Co2PtIrSi2 (P4mm)

Co2PtIrSi2 was built from Co2PtPdSi2 (P4mm) by replacing Pd by Ir.

Method
We optimised the atoms and lattice with plane-wave r2SCAN in our DFT code, keeping the symmetry. For comparison we relaxed it with the hybrid HSE06 (our DFT code) and PBEsol (our DFT code).

Computing times, on virtual CPUs of a shared AMD EPYC server
Method | k-points | One run
r2SCAN (our DFT code) | 11×11×7 | 1.9 min on 1 CPU
r2SCAN (VASP) | 11×11×7 | not given
PBEsol (our DFT code) | 11×11×7 | 66 s on 1 CPU
r2SCAN+SOC (VASP) | 11×11×7 | not given
r2SCAN (our DFT code, second run) | 11×11×7 | 78 s on 1 CPU
HSEsol (our DFT code) | 9×9×6 | 2.2 min on 8 CPUs
HSE06 (our DFT code) | 9×9×6 | 2.7 min on 8 CPUs
PBEsol+DMFT (w2dynamics) | 14×14×8 | not given
One run is the wall time to compute the 6-atom cell from scratch, at fixed geometry with those k-points, plus any analysis of its bands, orbitals and charges, which differs between methods. DMFT's k-points and times are for primitive cells, which can have fewer atoms, and one run covers its bands and all the iterations of its loop.

r2SCAN tends to overstate a metal's moments. HSE06 tends to make a metal's bands too wide and its moments too large, so a GGA is often nearer to measurement. The density of states is a broadened average over interpolated bands, and can be 20% or more from the value at the Fermi level itself. The spins were started parallel, and another order may lie lower.

Structure
The crystal is tetragonal (P4mm). Its primitive cell in JSON:
{"lattice_angstrom": [[2.521, 0.0, 2.521], [2.521, 0.0, -2.521], [0.0, 5.9078, 0.0]], "species": ["Si", "Si", "Co", "Co", "Ir", "Pt"], "fractional": [[0.0, 0.0, 0.752], [0.5, 0.5, 0.2468], [0.5, 0.0, 0.0054], [0.0, 0.5, 0.0054], [0.0, 0.0, 0.3507], [0.5, 0.5, 0.643]]}

Stability
At 0 K, r2SCAN finds no imaginary vibration at the zone centre.

Properties
Formation energy (eV/atom): r2SCAN gives −0.422, HSE06 gives −0.526, PBEsol gives −0.518
Spin moment per atom (μB): r2SCAN gives 0.42, HSE06 gives 0.50, PBEsol gives 0.07
Volume per atom (Å³): r2SCAN gives 12.52, HSE06 gives 12.92, PBEsol gives 12.26
Bulk modulus (GPa): PBEsol gives 256
Density of states at E_F (states/eV per atom): r2SCAN gives 0.51, HSE06 gives 0.18, PBEsol gives 1.01
Shear modulus (GPa): PBEsol gives 79

It has no band gap in r2SCAN, and the states at the Fermi level are mainly Co d. It has none in HSEsol or HSE06 either. VdW-DF2 in the program VASP disagrees on the formation energy, giving −0.266 eV/atom. Dynamical mean-field theory (PBEsol+DMFT in w2dynamics; U = 7.3 eV and J = 0.88 eV on Co d) describes the paramagnet at 600 K. Such results depend on U and J. The paramagnet is a Fermi liquid. It has a mass enhancement of 1.5 and no large unscreened d moment.